Computed properties of Pd4Ni (R-3m)

The starting structure is a calculated one from the Alexandria database (agm005544277).

We optimised the atoms and lattice with plane-wave r2SCAN in VASP, keeping the symmetry. For comparison we relaxed it with PBEsol (VASP) and BEEF-vdW (VASP).

Computing times, on virtual CPUs of a shared Intel Xeon server
Method | k-points | One run
r2SCAN (VASP) | 15×15×15 | 4.8 min on 16 CPUs
PBEsol (VASP) | 15×15×15 | 3.4 min on 6 CPUs
BEEF-vdW (VASP) | 15×15×15 | 3 min on 8 CPUs
One run is the wall time to compute the 5-atom cell from scratch, at fixed geometry with those k-points, plus any analysis of its bands, orbitals and charges, which differs between methods.

r2SCAN tends to overstate a metal's moments. BEEF-vdW is a GGA with nonlocal correlation for dispersion forces, fitted with surface chemistry in mind. The density of states is a broadened average over interpolated bands, and can be 20% or more from the value at the Fermi level itself. The spins were started parallel.

The crystal is trigonal, R-3m (No. 166, hexagonal axes), with a = 2.740 Å, c = 33.029 Å. Its sites are Ni 3a (0, 0, 0); Pd 6c (0, 0, 0.2015), 6c (0, 0, 0.3950).

Property | r2SCAN | PBEsol | BEEF-vdW
Formation energy (eV/atom) | −0.019 | 0.027 | 0.015
Spin moment per atom (μB) | 0.47 | 0.37 | 0.42
Volume per atom (Å³) | 14.32 | 13.84 | 14.98
Density of states within 0.4 eV of E_F (states/eV per atom) | 1.02 | 1.55 | 1.56

It has no band gap in r2SCAN, and the states at the Fermi level are mainly Pd d.